Relaxed structures: LaAgSi

Biaxial strain was applied to LaAgSi in the (001) plane. Positive strain is tensile. Indices refer to the conventional cell of the ordered crystal (I41md). The atoms and the rest of the lattice relaxed, so that the only stress is the imposed one.

LaAgSi (I41md), relaxed in mBEEF (VASP):
{"group": "I4_1md", "cell": {"a": 4.313, "c": 15.234}, "sites": [["Ag", "4a", 0, 0, 0.5841], ["La", "4a", 0, 0, 0.9983], ["Si", "4a", 0, 0, 0.4175]]}

LaAgSi (I41md), relaxed in HSE06 (our DFT code):
{"group": "I4_1md", "cell": {"a": 4.316, "c": 15.365}, "sites": [["Ag", "4a", 0, 0, 0.5836], ["La", "4a", 0, 0, 0.9988], ["Si", "4a", 0, 0, 0.4175]]}

LaAgSi (I41md), relaxed in LDA (CP2K):
{"group": "I4_1md", "cell": {"a": 4.243, "c": 15.053}, "sites": [["Ag", "4a", 0, 0, 0.5836], ["La", "4a", 0, 0, 0.9988], ["Si", "4a", 0, 0, 0.4175]]}

LaAgSi (I41md), -2.4% biaxial strain in the (001) plane, relaxed in r2SCAN (our DFT code):
{"group": "I4_1md", "cell": {"a": 4.22, "c": 15.568}, "sites": [["Ag", "4a", 0, 0, 0.5829], ["La", "4a", 0, 0, 0.9986], ["Si", "4a", 0, 0, 0.4183]]}

LaAgSi (I41md), -2.4% biaxial strain in the (001) plane, relaxed in PBEsol (our DFT code):
{"group": "I4_1md", "cell": {"a": 4.159, "c": 15.447}, "sites": [["Ag", "4a", 0, 0, 0.5826], ["La", "4a", 0, 0, 0.9987], ["Si", "4a", 0, 0, 0.4186]]}

LaAgSi (I41md), -2.4% biaxial strain in the (001) plane, relaxed in HSE06 (our DFT code):
{"group": "I4_1md", "cell": {"a": 4.213, "c": 15.594}, "sites": [["Ag", "4a", 0, 0, 0.583], ["La", "4a", 0, 0, 0.9986], ["Si", "4a", 0, 0, 0.4183]]}

LaAgSi (I41md), -1.2% biaxial strain in the (001) plane, relaxed in r2SCAN (our DFT code):
{"group": "I4_1md", "cell": {"a": 4.271, "c": 15.444}, "sites": [["Ag", "4a", 0, 0, 0.5833], ["La", "4a", 0, 0, 0.9987], ["Si", "4a", 0, 0, 0.4179]]}

LaAgSi (I41md), -1.2% biaxial strain in the (001) plane, relaxed in PBEsol (our DFT code):
{"group": "I4_1md", "cell": {"a": 4.21, "c": 15.315}, "sites": [["Ag", "4a", 0, 0, 0.583], ["La", "4a", 0, 0, 0.9988], ["Si", "4a", 0, 0, 0.4182]]}

LaAgSi (I41md), -1.2% biaxial strain in the (001) plane, relaxed in HSE06 (our DFT code):
{"group": "I4_1md", "cell": {"a": 4.264, "c": 15.479}, "sites": [["Ag", "4a", 0, 0, 0.5833], ["La", "4a", 0, 0, 0.9987], ["Si", "4a", 0, 0, 0.418]]}

LaAgSi (I41md), +1.2% biaxial strain in the (001) plane, relaxed in r2SCAN (our DFT code):
{"group": "I4_1md", "cell": {"a": 4.375, "c": 15.154}, "sites": [["Ag", "4a", 0, 0, 0.5844], ["La", "4a", 0, 0, 0.9989], ["Si", "4a", 0, 0, 0.4167]]}

LaAgSi (I41md), +1.2% biaxial strain in the (001) plane, relaxed in PBEsol (our DFT code):
{"group": "I4_1md", "cell": {"a": 4.312, "c": 15.007}, "sites": [["Ag", "4a", 0, 0, 0.5842], ["La", "4a", 0, 0, 0.9988], ["Si", "4a", 0, 0, 0.4169]]}

LaAgSi (I41md), +1.2% biaxial strain in the (001) plane, relaxed in HSE06 (our DFT code):
{"group": "I4_1md", "cell": {"a": 4.368, "c": 15.24}, "sites": [["Ag", "4a", 0, 0, 0.584], ["La", "4a", 0, 0, 0.9989], ["Si", "4a", 0, 0, 0.417]]}

LaAgSi (I41md), +2.4% biaxial strain in the (001) plane, relaxed in r2SCAN (our DFT code):
{"group": "I4_1md", "cell": {"a": 4.427, "c": 14.996}, "sites": [["Ag", "4a", 0, 0, 0.585], ["La", "4a", 0, 0, 0.9989], ["Si", "4a", 0, 0, 0.416]]}

LaAgSi (I41md), +2.4% biaxial strain in the (001) plane, relaxed in PBEsol (our DFT code):
{"group": "I4_1md", "cell": {"a": 4.363, "c": 14.835}, "sites": [["Ag", "4a", 0, 0, 0.5849], ["La", "4a", 0, 0, 0.9988], ["Si", "4a", 0, 0, 0.4161]]}

LaAgSi (I41md), +2.4% biaxial strain in the (001) plane, relaxed in r2SCAN+SOC (our DFT code):
{"group": "I4_1md", "cell": {"a": 4.426, "c": 14.991}, "sites": [["Ag", "4a", 0, 0, 0.585], ["La", "4a", 0, 0, 0.999], ["Si", "4a", 0, 0, 0.416]]}

LaAgSi (I41md), +2.4% biaxial strain in the (001) plane, relaxed in mBEEF (VASP):
{"group": "I4_1md", "cell": {"a": 4.416, "c": 14.921}, "sites": [["Ag", "4a", 0, 0, 0.5851], ["La", "4a", 0, 0, 0.9989], ["Si", "4a", 0, 0, 0.4159]]}

LaAgSi (I41md), +2.4% biaxial strain in the (001) plane, relaxed in HSE06 (our DFT code):
{"group": "I4_1md", "cell": {"a": 4.42, "c": 15.077}, "sites": [["Ag", "4a", 0, 0, 0.5847], ["La", "4a", 0, 0, 0.999], ["Si", "4a", 0, 0, 0.4162]]}

LaAgSi (I41md), +2.4% biaxial strain in the (001) plane, relaxed in LDA (CP2K):
{"group": "I4_1md", "cell": {"a": 4.345, "c": 14.718}, "sites": [["Ag", "4a", 0, 0, 0.585], ["La", "4a", 0, 0, 0.9989], ["Si", "4a", 0, 0, 0.4161]]}

LaAgSi (I41md), +2.4% biaxial strain in the (001) plane, other dimensions held, relaxed in r2SCAN (our DFT code):
{"group": "I4_1md", "cell": {"a": 4.427, "c": 15.314}, "sites": [["Ag", "4a", 0, 0, 0.5844], ["La", "4a", 0, 0, 0.9988], ["Si", "4a", 0, 0, 0.4167]]}

LaAgSi (I41md), +2.4% biaxial strain in the (001) plane, other dimensions held, relaxed in PBEsol (our DFT code):
{"group": "I4_1md", "cell": {"a": 4.363, "c": 15.173}, "sites": [["Ag", "4a", 0, 0, 0.5842], ["La", "4a", 0, 0, 0.9988], ["Si", "4a", 0, 0, 0.4169]]}

LaAgSi (I41md), +2.4% biaxial strain in the (001) plane, other dimensions held, relaxed in HSE06 (our DFT code):
{"group": "I4_1md", "cell": {"a": 4.42, "c": 15.366}, "sites": [["Ag", "4a", 0, 0, 0.5841], ["La", "4a", 0, 0, 0.9989], ["Si", "4a", 0, 0, 0.4169]]}
